Y4Sc3GaO12 (P-1)

This crystal was derived from YGaO3 (Pnma) by replacing 75% of the Ga by Al in an ordered pattern, then replacing Al by Sc.

How was it computed?
VASP relaxed the cell in r2SCAN, with PBE PAW potentials (O, Sc_sv, Ga_d, Y_sv), a 520 eV cutoff, Gaussian smearing of 0.1 eV. A copy was also relaxed with PBEsol (VASP) and the machine-learned potential MACE-MPA-0.

Computing times, on virtual CPUs of a shared Intel Xeon server
Method | k-points | One run
r2SCAN (VASP) | 7×5×7 | 8.2 min on 16 CPUs
PBEsol (VASP) | 7×5×7 | 4 min on 16 CPUs
MACE-MPA-0 | n/a | under 1 s on 1 CPU
One run is the wall time to compute the 20-atom cell from scratch, at fixed geometry with those k-points, plus any analysis of its bands, orbitals and charges, which differs between methods.

Where are the atoms?
The crystal is triclinic (P-1). Its primitive cell in POSCAR format:
Y4Sc3GaO12
1.0
5.681 -0.0262 0.0043
-0.0362 7.8478 0.0152
0.0042 0.0107 5.3815
O Sc Ga Y
12 3 1 4
Direct
0.4462 0.2508 0.6253
0.5538 0.7492 0.3747
0.0504 0.7424 0.1244
0.9496 0.2576 0.8756
0.1905 0.5601 0.7013
0.8095 0.4399 0.2987
0.2985 0.4395 0.1864
0.7015 0.5605 0.8136
0.693 0.931 0.8113
0.307 0.069 0.1887
0.8073 0.0708 0.31
0.1927 0.9292 0.69
0 0 0
0.5 0 0.5
0.5 0.5 0.5
0 0.5 0
0.063 0.2558 0.478
0.937 0.7442 0.522
0.4332 0.7437 0.9825
0.5668 0.2563 0.0175

What is known of its stability?
At 0 K, MACE-MPA-0 finds no imaginary vibration in a supercell of 80 atoms.

What does the calculation predict?
Band gap (eV): r2SCAN gives 5.08, PBEsol gives 4.49
Formation energy (eV/atom): r2SCAN gives −3.683, PBEsol gives −3.459
Volume per atom (Å³): r2SCAN gives 12.00, PBEsol gives 11.81, MACE-MPA-0 gives 12.26
Bulk modulus (GPa): MACE-MPA-0 gives 164

In r2SCAN the gap is indirect; the valence edge is mainly O p; the conduction edge is mainly Sc d and Y d.